Relaxed structures: BaVSSe2

In BaVSSe2, the spins of the V atoms were started parallel, alternating in sign from one plane of V to the next, or absent. Indices refer to the conventional cell of the ordered crystal (Amm2). On the hexagonal axes of the simpler crystal in which S and Se aren't told apart, (100) is of the type {0001}. The atoms, the lattice and the sizes of the moments relaxed in each state.

BaVSSe2 (Amm2), spins ferromagnetic, unstable to distortion according to a learned potential, relaxed in PBEsol (VASP):
{"group": "Amm2", "cell": {"a": 5.773, "b": 6.749, "c": 11.786}, "sites": [["Ba", "2a", 0, 0, 0.999], ["Ba", "2b", 0.5, 0, 0.6673], ["S", "4e", 0.5, 0.2437, 0.4107], ["Se", "2a", 0, 0, 0.5069], ["Se", "2b", 0.5, 0, 0.1596], ["Se", "4d", 0, 0.2446, 0.7509], ["V", "4c", 0.2553, 0, 0.3388]]}

BaVSSe2 (Amm2), spins ferromagnetic, unstable to distortion according to a learned potential, relaxed in r2SCAN (VASP):
{"group": "Amm2", "cell": {"a": 5.951, "b": 6.87, "c": 11.988}, "sites": [["Ba", "2a", 0, 0, 0.0008], ["Ba", "2b", 0.5, 0, 0.6674], ["S", "4e", 0.5, 0.2388, 0.4092], ["Se", "2a", 0, 0, 0.5036], ["Se", "2b", 0.5, 0, 0.161], ["Se", "4d", 0, 0.2479, 0.7522], ["V", "4c", 0.255, 0, 0.339]]}

BaVSSe2 (Amm2), no spin, relaxed in PBEsol (VASP):
{"group": "Amm2", "cell": {"a": 5.609, "b": 6.787, "c": 11.911}, "sites": [["Ba", "2a", 0, 0, 0.9976], ["Ba", "2b", 0.5, 0, 0.6691], ["S", "4e", 0.5, 0.2484, 0.4137], ["Se", "2a", 0, 0, 0.5059], ["Se", "2b", 0.5, 0, 0.1571], ["Se", "4d", 0, 0.243, 0.7514], ["V", "4c", 0.2685, 0, 0.3369]]}

BaVSSe2 (Amm2), no spin, relaxed in r2SCAN (VASP):
{"group": "Amm2", "cell": {"a": 5.745, "b": 6.949, "c": 12.166}, "sites": [["Ba", "2a", 0, 0, 0.9986], ["Ba", "2b", 0.5, 0, 0.6691], ["S", "4e", 0.5, 0.2444, 0.4122], ["Se", "2a", 0, 0, 0.5006], ["Se", "2b", 0.5, 0, 0.1604], ["Se", "4d", 0, 0.2493, 0.2545], ["V", "4c", 0.2814, 0, 0.336]]}
